Crystal record: AlTiSiN (P63mc)

The starting structure is that of Ti2AlN (P6_3/mmc), with half of the Ti replaced by Si in one ordered arrangement.

Our DFT code relaxed the cell in r2SCAN, with our DFT code's soft PAW datasets, plane waves to 500 eV, Gaussian smearing of 0.1 eV. That geometry also served for the hybrid HSE06 (our DFT code). A copy was also relaxed with PBEsol (our DFT code) and the machine-learned potential MACE-MPA-0.

Computing times, on virtual CPUs of a shared AMD EPYC server
Method | k-points | One run
r2SCAN (our DFT code) | 16×16×3 | 61 s on 1 CPU
r2SCAN (VASP) | 16×16×3 | not given
PBEsol (our DFT code) | 16×16×3 | 23 s on 1 CPU
r2SCAN (our DFT code, second run) | 16×16×3 | 1.8 min on 1 CPU
OFR2 (VASP) | 16×16×3 | not given
HSE06 (our DFT code) | 15×15×3 | 59 s on 6 CPUs
MACE-MPA-0 | n/a | under 1 s on 1 CPU
One run is the wall time to compute the 8-atom cell from scratch, at fixed geometry with those k-points, plus any analysis of its bands, orbitals and charges, which differs between methods.

HSE06 tends to make a metal's bands too wide and its moments too large, so a GGA is often nearer to measurement. The density of states is a broadened average over interpolated bands, and can be 20% or more from the value at the Fermi level itself.

Hexagonal, P63mc (No. 186), with a = 2.830 Å, c = 13.843 Å
N 2a (0, 0, 0.0171)
Al 2b (2/3, 1/3, 0.2435)
Si 2b (1/3, 2/3, 0.0871)
Ti 2b (1/3, 2/3, 0.4023)

At 0 K, PBEsol finds it unstable, with imaginary vibration at the zone centre (down to 26i cm⁻¹).

Property | r2SCAN | HSE06 | PBEsol | MACE-MPA-0
Formation energy (eV/atom) | −0.423 | n/a | −0.491 | −0.510
Volume per atom (Å³) | 12.00 | n/a | 11.92 | 12.16
Bulk modulus (GPa) | n/a | n/a | n/a | 153
Density of states at E_F (states/eV per atom) | 0.57 | 0.46 | 0.60 | n/a
Highest phonon at Γ (cm⁻¹) | n/a | n/a | 539 | 465

It has no band gap in r2SCAN, and the states at the Fermi level are mainly Ti d. It has none in HSE06 either.